Monoclinic Ru3NiCo2Al6 from first principles

Ru3NiCo2Al6 was derived from Ru3IrCo2Al6 (Cm; itself made from RuAl by substitution) by replacing Ir by Ni.

We optimised the atoms and lattice with plane-wave PBEsol in VASP, keeping the symmetry. For comparison we relaxed it with the machine-learned potential PET-OMat-S and r2SCAN (VASP).

Computing times, on virtual CPUs of a shared server
Method | k-points | One run
PBEsol (VASP) | 7×7×6 | 3.2 min on 4 CPUs
r2SCAN (VASP) | 7×7×6 | 3.2 min on 16 CPUs
PET-OMat-S | n/a | under 1 s on 1 CPU
One run is the wall time to compute the 12-atom cell from scratch, at fixed geometry with those k-points, plus any analysis of its bands, orbitals and charges, which differs between methods.

The density of states is a broadened average over interpolated bands, and can be 20% or more from the value at the Fermi level itself. The properties listed below are for a state with no moment on Co or Ni.

The crystal is monoclinic (Cm). Its primitive cell in extended XYZ format, in Å:
12
Lattice="1.7113 -4.7451 0.0042 5.0442 -0.0174 0.0042 -1.7095 1.2052 6.1926" pbc="T T T"
Al -0.862 -1.115 6.193
Al 0.76 1.187 6.193
Al 2.552 -3.586 2.095
Al 0.858 -2.353 4.108
Al 4.235 -1.199 2.095
Al 2.504 -0.018 4.108
Co 1.684 -1.188 2.057
Co -0.015 0.01 4.133
Ru 3.344 -2.358 0.009
Ru 5.097 -3.593 2.054
Ru 3.38 -2.383 4.156
Ni 5.028 -3.544 6.198

At 0 K, PET-OMat-S finds no imaginary vibration in a supercell of 48 atoms.

Formation energy (eV/atom): PBEsol gives −0.670, PET-OMat-S gives −0.664
Volume per atom (Å³): PBEsol gives 12.34, PET-OMat-S gives 12.69, r2SCAN gives 12.41
Bulk modulus (GPa): PET-OMat-S gives 184
Density of states within 0.4 eV of E_F (states/eV per atom): PBEsol gives 0.38, r2SCAN gives 0.31

It has no band gap in PBEsol, and the states at the Fermi level are mainly Ru d and Co d.